Computed properties of Cu2GaPSe4 (I-42m)

This crystal was built from Cu2GaAsSe4 (I-42m) by replacing As by P.

How was it computed?
Structure relaxed by r2SCAN in a DFT program. Relaxed separately: PBEsol and the machine-learned potential PET-OMat-S.

Computing times, on virtual CPUs of a shared AMD EPYC server
Method | k-points | One run
r2SCAN | 9×9×9 | 2.7 min on 1 CPU
PBEsol | 9×9×9 | 2.9 min on 1 CPU
r2SCAN+rVV10 | 9×9×9 | 88 s on 1 CPU
PET-OMat-S | n/a | under 1 s on 1 CPU
One run is the wall time to compute the 8-atom cell from scratch, at fixed geometry with those k-points, plus any analysis of its bands, orbitals and charges, which differs between methods.

A machine-learned potential finds that this structure, once disturbed, distorts and gains at least 24 meV per atom. The formation energy's elemental references include orthorhombic P. The density of states is a broadened average over interpolated bands, and can be 20% or more from the value at the Fermi level itself.

Where are the atoms?
The crystal is tetragonal (I-42m). Its primitive cell in fractional coordinates:
a, b, c = 6.884, 6.884, 6.884 Å; α, β, γ = 131.36°, 131.36°, 71.23°
Cu 0.25 0.75 0.5
Cu 0.75 0.25 0.5
Ga 0 0 0
P 0.5 0.5 0
Se 0.8907 0.3733 0
Se 0.6267 0.6267 0.5174
Se 0.3733 0.8907 0
Se 0.1093 0.1093 0.4826

What does the calculation predict?
Method | Formation energy (eV/atom) | Volume per atom (Å³) | Density of states at E_F (states/eV per atom) | Highest phonon at Γ (cm⁻¹)
r2SCAN | −0.183 | 22.49 | 0.20 | 245
PBEsol | −0.125 | 21.97 | 0.31 | 239
PET-OMat-S | −0.153 | 23.17 | n/a | 229

It has no band gap in r2SCAN.

What is known of its stability?
At 0 K, r2SCAN finds no imaginary vibration at the zone centre, though PBEsol finds it unstable against strain.